Trigonal Sc9In3N2 from first principles

The starting structure is a calculated one from the Alexandria database (agm005612231).

Structure relaxed by r2SCAN in our DFT code. Relaxed separately: the hybrid HSE06 (our DFT code), PBEsol (our DFT code) and the machine-learned potential PET-MAD-S 1.6.

Computing times, on virtual CPUs of a shared Intel Xeon server
Method | k-points | One run
r2SCAN (our DFT code) | 6×6×4 | 1.8 min on 2 CPUs
r2SCAN (VASP) | 6×6×4 | not given
PBEsol (our DFT code) | 6×6×4 | 3.3 min on 1 CPU
r2SCAN (our DFT code, second run) | 6×6×4 | 3.3 min on 1 CPU
HISS (our DFT code) | 6×6×4 | 1.8 min on 16 CPUs
HSE06 (our DFT code) | 6×6×4 | 1.9 min on 16 CPUs
PET-MAD-S 1.6 | n/a | under 1 s on 1 CPU
One run is the wall time to compute the 14-atom cell from scratch, at fixed geometry with those k-points, plus any analysis of its bands, orbitals and charges, which differs between methods.

HSE06 tends to make a metal's bands too wide and its moments too large, so a GGA is often nearer to measurement. The density of states is a broadened average over interpolated bands, and can be 20% or more from the value at the Fermi level itself.

The crystal is trigonal (P-3m1). Its primitive cell in fractional coordinates:
a, b, c = 6.337, 6.337, 7.779 Å; α, β, γ = 90°, 90°, 120°
N 0.3333 0.6667 0.1635
N 0.6667 0.3333 0.8365
Sc 0.5 0 0
Sc 0 0.5 0
Sc 0.5 0.5 0
Sc 0.1705 0.8295 0.3279
Sc 0.8295 0.1705 0.6721
Sc 0.1705 0.341 0.3279
Sc 0.8295 0.659 0.6721
Sc 0.659 0.8295 0.3279
Sc 0.341 0.1705 0.6721
In 0 0 0
In 0.3333 0.6667 0.6649
In 0.6667 0.3333 0.3351

Formation energy (eV/atom): r2SCAN gives −1.007, HSE06 gives −0.952, PBEsol gives −0.959, PET-MAD-S 1.6 gives −1.011
Volume per atom (Å³): r2SCAN gives 19.33, HSE06 gives 19.32, PBEsol gives 18.75, PET-MAD-S 1.6 gives 19.25
Bulk modulus (GPa): PBEsol gives 91, PET-MAD-S 1.6 gives 82
Density of states within 0.4 eV of E_F (states/eV per atom): r2SCAN gives 0.80, HSE06 gives 0.69, PBEsol gives 0.79
Shear modulus (GPa): PBEsol gives 62, PET-MAD-S 1.6 gives 54
Debye temperature from elasticity (K): PBEsol gives 441, PET-MAD-S 1.6 gives 415

It has no band gap in r2SCAN, and the states at the Fermi level are mainly Sc d. It has none in HISS or HSE06 either.

At 0 K, PET-MAD-S 1.6 finds no imaginary vibration in a supercell of 56 atoms.